Monoclinic Hf2TiVO8 from first principles

The starting structure is that of TiO2 (P4_2/mnm), with 1/2 of the Ti replaced by Hf and 1/4 of the Ti replaced by V in one ordered arrangement.

The geometry is from PBE (VASP, 520 eV cutoff) under symmetry constraints. Single-point runs followed with rSCAN (VASP). Values from the machine-learned potential SevenNet-0 follow a separate relaxation.

Computing times, on virtual CPUs of a shared server
Method | k-points | One run
PBE (VASP) | 5×8×3 | 3.9 min on 4 CPUs
rSCAN (VASP) | 5×8×3 | 5.7 min on 6 CPUs
SevenNet-0 | n/a | under 1 s on 1 CPU
One run is the wall time to compute the 12-atom cell from scratch, at fixed geometry with those k-points, plus any analysis of its bands, orbitals and charges, which differs between methods.

The spins were started parallel, and another order may lie lower.

data_Hf2TiVO8
_symmetry_space_group_name_H-M 'P2/m'
_symmetry_Int_Tables_number 10
_cell_length_a 4.705
_cell_length_b 3.125
_cell_length_c 9.413
_cell_angle_alpha 90
_cell_angle_beta 90.68
_cell_angle_gamma 90
loop_
_atom_site_label
_atom_site_fract_x
_atom_site_fract_y
_atom_site_fract_z
O1 0.3138 0.5 0.0948
O2 0.8003 0 0.1496
O3 0.312 0.5 0.592
O4 0.2125 0 0.3554
Ti1 0.5 0 0
V1 0.5 0 0.5
Hf1 0.0018 0.5 0.7466

Hf has 6 O at 2.06 to 2.12 Å; Ti has 6 O at 1.98 to 2.01 Å; V has 6 O at 1.91 to 2.00 Å.

Property | Method and value
Band gap (eV) | PBE gives 0.04, rSCAN gives 0.62
Formation energy (eV/atom) | PBE gives −3.064
Spin moment per atom (μB) | PBE gives 0.08, rSCAN gives 0.08
Volume per atom (Å³) | PBE gives 11.53, SevenNet-0 gives 11.63
Bulk modulus (GPa) | SevenNet-0 gives 218

The PBE gap is so narrow that the bands may be crossed or inverted.

At 0 K, SevenNet-0 finds it unstable, with imaginary vibration at the zone centre (down to 145i cm⁻¹).